Relaxed structures: HfNbIr2O8

A uniaxial stress strained HfNbIr2O8 along [001]. Positive strain is tensile. Indices refer to the conventional cell of the ordered crystal (C2/m). The atoms and the rest of the lattice relaxed, so that the only stress is the imposed one.

HfNbIr2O8 (C2/m), -1% uniaxial strain along [001], relaxed in PBE (VASP):
{"group": "C2/m", "cell": {"a": 9.443, "b": 6.4, "c": 4.64, "beta": 90.07}, "sites": [["Hf", "2c", 0, 0, 0.5], ["Ir", "4e", 0.25, 0.25, 0], ["Nb", "2d", 0, 0.5, 0.5], ["O", "4i", 0.1548, 0, 0.8151], ["O", "4i", 0.1568, 0.5, 0.8011], ["O", "8j", 0.0957, 0.2608, 0.3029]]}

HfNbIr2O8 (C2/m), +1% uniaxial strain along [001], relaxed in PBE (VASP):
{"group": "C2/m", "cell": {"a": 9.3, "b": 6.391, "c": 4.733, "beta": 90.06}, "sites": [["Hf", "2c", 0, 0, 0.5], ["Ir", "4e", 0.25, 0.25, 0], ["Nb", "2d", 0, 0.5, 0.5], ["O", "4i", 0.1525, 0, 0.8186], ["O", "4i", 0.1549, 0.5, 0.8049], ["O", "8j", 0.0983, 0.2609, 0.3077]]}

HfNbIr2O8 (C2/m), +2% uniaxial strain along [001], relaxed in PBE (VASP):
{"group": "C2/m", "cell": {"a": 9.226, "b": 6.386, "c": 4.78, "beta": 90.05}, "sites": [["Hf", "2c", 0, 0, 0.5], ["Ir", "4e", 0.25, 0.25, 0], ["Nb", "2d", 0, 0.5, 0.5], ["O", "4i", 0.1514, 0, 0.8202], ["O", "4i", 0.154, 0.5, 0.8065], ["O", "8j", 0.0996, 0.261, 0.3099]]}

HfNbIr2O8 (C2/m), +2% uniaxial strain along [001], other dimensions held, relaxed in PBE (VASP):
{"group": "C2/m", "cell": {"a": 9.372, "b": 6.395, "c": 4.78, "beta": 90.07}, "sites": [["Hf", "2c", 0, 0, 0.5], ["Ir", "4e", 0.25, 0.25, 0], ["Nb", "2d", 0, 0.5, 0.5], ["O", "4i", 0.1525, 0, 0.8179], ["O", "4i", 0.1547, 0.5, 0.8046], ["O", "8j", 0.0983, 0.2611, 0.3076]]}
